Relaxed structures: YVO3

In YVO3, every Y atom was replaced by La or Lu. Each began in the structure of YVO3, and the atoms and the lattice relaxed within its symmetry.

LaVO3 (Imma), spin-polarized, relaxed in PBEsol (GPAW):
{"group": "Imma", "cell": {"a": 5.466, "b": 7.773, "c": 5.549}, "sites": [["La", "4e", 0, 0.25, 0.0074], ["O", "4e", 0, 0.25, 0.5801], ["O", "8g", 0.25, 0.0438, 0.25], ["V", "4b", 0, 0, 0.5]]}

LuVO3 (Imma), spin-polarized, unstable to distortion according to a learned potential, relaxed in PBEsol (GPAW):
{"group": "Imma", "cell": {"a": 5.378, "b": 7.7, "c": 5.291}, "sites": [["Lu", "4e", 0, 0.25, 0.4678], ["O", "4e", 0, 0.25, 0.8749], ["O", "8g", 0.25, 0.0712, 0.25], ["V", "4a", 0, 0, 0]]}

LaVO3 (Imma), held on the lattice of YVO3, spin-polarized, relaxed in PBEsol (GPAW):
{"group": "Imma", "cell": {"a": 5.373, "b": 7.697, "c": 5.361}, "sites": [["La", "4e", 0, 0.25, 0.4938], ["O", "4e", 0, 0.25, 0.9306], ["O", "8g", 0.25, 0.038, 0.25], ["V", "4a", 0, 0, 0]]}
